Crystal record: YCr2Fe10 (Immm)

The starting structure is Materials Project mp-1216159.

VASP relaxed the atoms and the lattice in PBE, with PBE PAW potentials (Cr_pv, Fe_pv, Y_sv), a 520 eV cutoff, Gaussian smearing of 0.1 eV and 6×6×6 k-points along the computed cell's own vectors. The spins are collinear and spin–orbit coupling is left out, so no moment has an orbital part. An atom's moment is the part within a sphere round it, so the atoms' moments needn't add up to the cell's. In a test, such moments on V to Ni lay typically 0.2 to 0.4 μB from measured ordered moments. In a test, a search of spin orders like the one below ended with antiparallel spins for three in four known antiferromagnets, and with parallel ones for seven in eight ferromagnets.

Computing times, on virtual CPUs of a shared Intel Xeon server
Method | k-points | Work | Runs | Total CPU time
PBE (VASP) | 6×6×6 | 1 cell of 13 atoms, relaxed | 6 | 57 h
A total includes any relaxation, mostly from another method's geometry, and further runs for band edges, spin states, other properties or references, whose cells and meshes can differ.

The PBE formation energy is against the pure elements, each relaxed by the same method, and has no fitted corrections. In a test on known compounds, such values lay typically 0.05 eV per atom from measured enthalpies, and over 0.18 in one case of ten. It doesn't show whether the crystal is stable against other compounds.

Property | Method and value
Net spin moment of the 13-atom cell | PBE gives 17.26 μB
Formation energy | PBE gives 0.000 eV/atom
Volume | PBE gives 12.62 Å³ per atom

In PBE the state given has antiparallel spins that don't cancel, and no gap or one of under 0.1 eV. Its spins started with sizes of 3 μB on Cr and 3 μB on Fe. The crystal was first relaxed from a start with parallel spins, and two other patterns of signs were then tried at that geometry. The first state is the one given. The nearest other had antiparallel spins that cancel, and lay 78 meV per atom of Cr or Fe above it. An order that wasn't tried may lie lower. The relaxation kept the symmetry of the atoms and their starting spins. Any distortions of under 0.02 Å were then averaged out.

The crystal is orthorhombic (Immm). Its 13-atom cell in JSON:
{"lattice_angstrom": [[-2.3317, 4.1728, 4.2171], [2.3317, -4.1728, 4.2171], [2.3317, 4.1728, -4.2171]], "species": ["Cr", "Cr", "Fe", "Fe", "Fe", "Fe", "Fe", "Fe", "Fe", "Fe", "Fe", "Fe", "Y"], "fractional": [[0.6307, 0.6307, 0.0], [0.3693, 0.3693, 0.0], [0.0, 0.0, 0.5], [0.0, 0.5, 0.0], [0.5, 0.5, 0.5], [0.5, 0.0, 0.0], [0.2251, 0.5, 0.7251], [0.7749, 0.5, 0.2749], [0.2307, 0.7307, 0.5], [0.7693, 0.2693, 0.5], [0.6411, 0.0, 0.6411], [0.3589, 0.0, 0.3589], [0.0, 0.0, 0.0]]}

Spin moments in μB, in the same order of atoms:
PBE: −0.94 −0.94 1.74 1.74 1.74 1.74 2.02 2.02 2.06 2.06 2.38 2.38 −0.29